Crystal record: EuCoZn3 (Pm-3m)

This crystal was derived from BaCoZn3 (Pm-3m) by replacing Ba by Eu.

How was it computed?
PBEsol: plane-wave DFT (VASP), gave the structure
rev-vdW-DF2+U+SOC: plane-wave DFT (VASP; U = 6 eV on Eu f), at the PBEsol geometry
SevenNet-l3i5: machine-learned potential, relaxed for itself

Computing times, on virtual CPUs of a shared Intel Xeon server
Method | k-points | One run
PBEsol (VASP) | 8×8×8 | 6.6 min on 2 CPUs
rev-vdW-DF2+U+SOC (VASP) | 8×8×8 | 28 min on 6 CPUs
SevenNet-l3i5 | n/a | under 1 s on 1 CPU
One run is the wall time to compute the 5-atom cell from scratch, at fixed geometry with those k-points, plus any analysis of its bands, orbitals and charges, which differs between methods.

A machine-learned potential finds that this structure, once disturbed, distorts and gains at least 50 meV per atom. PBEsol: Without U the 4f levels lie too near the Fermi level. rev-vdW-DF2+U+SOC: An open 4f shell can settle in one of several states; the spins' axis needn't be the easy one; the orbital moments and any gap depend on which of an open shell's states the run finds, which needn't be the lowest. The density of states is a broadened average over interpolated bands, and can be 20% or more from the value at the Fermi level itself. The spins were started parallel, and another order may lie lower.

What does the calculation predict?
Property | PBEsol | rev-vdW-DF2+U+SOC | SevenNet-l3i5
Formation energy (eV/atom) | −0.101 | n/a | −0.101
Spin moment per atom (μB) | 1.38 | 1.41 | n/a
Volume per atom (Å³) | 18.76 | n/a | 19.84
Bulk modulus (GPa) | n/a | n/a | 59
Density of states at E_F (states/eV per atom) | 1.11 | 0.50 | n/a

It has no band gap in PBEsol, and the states at the Fermi level are mainly Eu f. OFR2 in the program VASP has no result, as it failed a test of convergence.

What is known of its stability?
At 0 K, SevenNet-l3i5 finds it unstable, with imaginary vibration at the zone centre (down to 62i cm⁻¹).

Where are the atoms?
Cubic, Pm-3m (No. 221), with a = 4.543 Å
Co 1b (1/2, 1/2, 1/2)
Zn 3c (0, 1/2, 1/2)
Eu 1a (0, 0, 0)